Crystal record: HfZrGe2O8 (Cm)

HfZrGe2O8 was modelled from HfTiGe2O8 (Cm; itself made from TiO2 by substitution) by replacing Ti by Zr.

The DFT code relaxed the cell in PBE, with the DFT code's soft PAW datasets, plane waves to 420 eV, Gaussian smearing of 0.02 eV. That geometry also served for the hybrid PBEsol0. A copy was also relaxed with the machine-learned potential MACE-MPA-0.

Computing times, on virtual CPUs of a shared Intel Xeon (Granite Rapids) server
Method | k-points | One run
PBE | 7×7×4 | 2.9 min on 1 CPU
r2SCAN | 7×7×4 | 1.9 min on 1 CPU
PBEsol0 | 4×4×2 | 4.7 min on 1 CPU
MACE-MPA-0 | n/a | 1 s on 1 CPU
One run is the wall time to compute the 12-atom cell from scratch, at fixed geometry with those k-points, plus any analysis of its bands, orbitals and charges, which differs between methods.

In PBE, the valence edge lies off the points of symmetry and was only roughly located, which at times puts the hole mass 10% or more off.

The crystal is monoclinic (Cm). Its primitive cell in POSCAR format:
HfZrGe2O8
1.0
5.4502 -1.9334 0.0713
5.4502 1.9334 0.0713
-2.8244 0 7.1569
O Zr Ge Hf
8 1 2 1
Direct
0.0445 0.0445 0.7664
0.7734 0.7734 0.8901
0.4209 0.4209 0.9649
0.2051 0.2051 0.609
0.0504 0.0504 0.2809
0.8302 0.8302 0.4106
0.4777 0.4777 0.4856
0.1976 0.1976 0.0926
0.2664 0.2664 0.3785
0.2323 0.2323 0.8686
0.018 0.018 0.5066
0.9835 0.9835 0.9962

Hf has 6 O at 2.04 to 2.18 Å; Zr has 6 O at 2.04 to 2.20 Å; Ge has 6 O at 1.89 to 1.98 Å.

Property | Method and value
Band gap (eV) | PBE gives 3.40, PBEsol0 gives 5.78
Formation energy (eV/atom) | PBE gives −2.459, MACE-MPA-0 gives −2.639
Volume per atom (Å³) | PBE gives 12.63, MACE-MPA-0 gives 12.69
Bulk modulus (GPa) | MACE-MPA-0 gives 158
Harmonic-mean electron mass (m_e) | PBE gives 0.615
Harmonic-mean hole mass (m_e) | PBE gives 3.41

In PBE the gap is indirect; the valence edge is mainly O p.

At 0 K, MACE-MPA-0 finds no imaginary vibration in a supercell of 48 atoms.